Relaxed structures: NpRh2Ge2

The amount of Si in NpRh2Ge2 was varied, by putting it in place of one Ge atom in cells of 25 and 10 atoms. In each cell the atoms and the lattice relaxed.

NpRh2Ge2 (I4/mmm), spin-polarized, relaxed in optB86b-vdW (VASP):
{"group": "I4/mmm", "cell": {"a": 4.088, "c": 10.532}, "sites": [["Ge", "4e", 0, 0, 0.3792], ["Np", "2a", 0, 0, 0], ["Rh", "4d", 0, 0.5, 0.25]]}

NpRh2Ge2 (I4/mmm), spin-polarized, relaxed in r2SCAN-L (VASP):
{"group": "I4/mmm", "cell": {"a": 4.138, "c": 10.642}, "sites": [["Ge", "4e", 0, 0, 0.3761], ["Np", "2a", 0, 0, 0], ["Rh", "4d", 0, 0.5, 0.25]]}

Si substituting for Ge in NpRh2Ge2 (I4/mmm), 10% Si, spin-polarized, relaxed in PBEsol (our DFT code):
{"group": "I4", "cell": {"a": 9.035, "c": 10.393}, "sites": [["Ge", "2a", 0, 0, 0.2128], ["Ge", "8c", 0.0987, 0.7014, 0.4802], ["Ge", "8c", 0.0992, 0.7012, 0.721], ["Np", "2a", 0, 0, 0.601], ["Np", "8c", 0.0996, 0.7011, 0.0993], ["Rh", "4b", 0, 0.5, 0.3504], ["Rh", "8c", 0.0992, 0.1983, 0.8545], ["Rh", "8c", 0.0999, 0.1989, 0.3479], ["Si", "2a", 0, 0, 0.974]]}

Si substituting for Ge in NpRh2Ge2 (I4/mmm), 25% Si, spin-polarized, relaxed in PBEsol (our DFT code):
10
Lattice="0 0 5.6968 -5.7013 0 0 0 -5.169 -2.8484" pbc="T T T"
Rh -4.254 -2.611 -1.424
Rh -1.447 -2.611 -1.424
Ge 0 -3.947 0
Ge -2.851 -1.169 0
Rh -4.254 -2.611 1.424
Rh -1.447 -2.611 1.424
Np 0 -5.142 2.848
Si -2.851 -3.863 2.848
Ge 0 -1.271 2.848
Np -2.851 -0.006 2.848

Si substituting for Ge in NpRh2Ge2 (I4/mmm), 25% Si, spin-polarized, relaxed in optB86b-vdW (VASP):
10
Lattice="0 0 5.7482 -5.76 0 0 0 -5.215 -2.8741" pbc="T T T"
Rh -4.295 -2.637 -1.438
Rh -1.465 -2.637 -1.438
Ge 0 -3.975 0
Ge -2.88 -1.179 0
Rh -4.295 -2.637 1.438
Rh -1.465 -2.637 1.438
Np 0 -5.186 2.874
Si -2.88 -3.893 2.874
Ge 0 -1.291 2.874
Np -2.88 -0.003 2.874

Si substituting for Ge in NpRh2Ge2 (I4/mmm), 25% Si, spin-polarized, relaxed in r2SCAN (our DFT code):
10
Lattice="0 0 5.7933 -5.7967 0 0 0 -5.2539 -2.8967" pbc="T T T"
Rh -4.326 -2.655 -1.45
Rh -1.471 -2.655 -1.45
Ge 0 -3.966 0
Ge -2.898 -1.238 0
Rh -4.326 -2.655 1.45
Rh -1.471 -2.655 1.45
Np 0 -5.232 2.897
Si -2.898 -3.871 2.897
Ge 0 -1.336 2.897
Np -2.898 -0.007 2.897

Si substituting for Ge in NpRh2Ge2 (I4/mmm), 25% Si, spin-polarized, relaxed in HSE06 (our DFT code):
10
Lattice="0 0 5.7839 -5.7864 0 0 0 -5.2563 -2.8919" pbc="T T T"
Rh -4.319 -2.656 -1.449
Rh -1.467 -2.656 -1.449
Ge 0 -3.956 0
Ge -2.893 -1.259 0
Rh -4.319 -2.656 1.449
Rh -1.467 -2.656 1.449
Np 0 -5.236 2.892
Si -2.893 -3.856 2.892
Ge 0 -1.347 2.892
Np -2.893 -0.004 2.892
